Computed properties of SrAg4PbO4 (C2)

The starting structure is that of Cu2PbO2 (C2/c), with Cu replaced by Ag and half of the Pb replaced by Sr in one ordered arrangement.

Method
The geometry is from PBE (420 eV cutoff) under symmetry constraints. Single-point runs followed with the hybrid HSE06. Values from the machine-learned potential MACE-MPA-0 follow a separate relaxation.

Computing times, on virtual CPUs of a shared Intel Xeon (Granite Rapids) server
Method | k-points | One run
PBE | 5×5×5 | 91 s on 1 CPU
r2SCAN | 5×5×5 | 2.4 min on 1 CPU
HSE06 | 3×3×3 | 4.9 min on 1 CPU
MACE-MPA-0 | n/a | under 1 s on 1 CPU
One run is the wall time to compute the 10-atom cell from scratch, at fixed geometry with those k-points, plus any analysis of its bands, orbitals and charges, which differs between methods.

The HSE06 k-mesh misses a band edge, which was reached by a step of 0.32 eV along the PBE bands. Spin-orbit coupling is left out of the properties listed below, though the crystal holds Pb. In PBE, the conduction edge lies off the points of symmetry and was only roughly located, which at times puts the electron mass 10% or more off.

Structure
The crystal is monoclinic (C2). Its primitive cell in POSCAR format:
SrAg4PbO4
1.0
3.1124 3.1992 -4.4948
3.1124 3.1992 4.4948
0.4172 -6.398 0
O Sr Ag Pb
4 1 4 1
Direct
0.7817 0.6462 0.0086
0.3538 0.2183 0.9914
0.2461 0.3807 0.4951
0.6193 0.7539 0.5049
0.3976 0.6024 0
0.9877 0.9889 0.7481
0.0111 0.0123 0.2519
0.0085 0.5135 0.253
0.4865 0.9915 0.747
0.6077 0.3923 0.5

Properties
Band gap (eV): PBE gives 1.81, HSE06 gives 2.90
Formation energy (eV/atom): PBE gives −0.847, MACE-MPA-0 gives −0.950
Volume per atom (Å³): PBE gives 19.10, MACE-MPA-0 gives 18.98
Bulk modulus (GPa): PBE gives 34, MACE-MPA-0 gives 35
Harmonic-mean electron mass (m_e): PBE gives 0.745
Harmonic-mean hole mass (m_e): PBE gives 1.40

In PBE the gap is indirect; the valence edge is mainly Ag d and O p.

Stability
At 0 K, PBE finds no imaginary vibration at the zone centre, though MACE-MPA-0 finds a vibration that is very soft or unstable.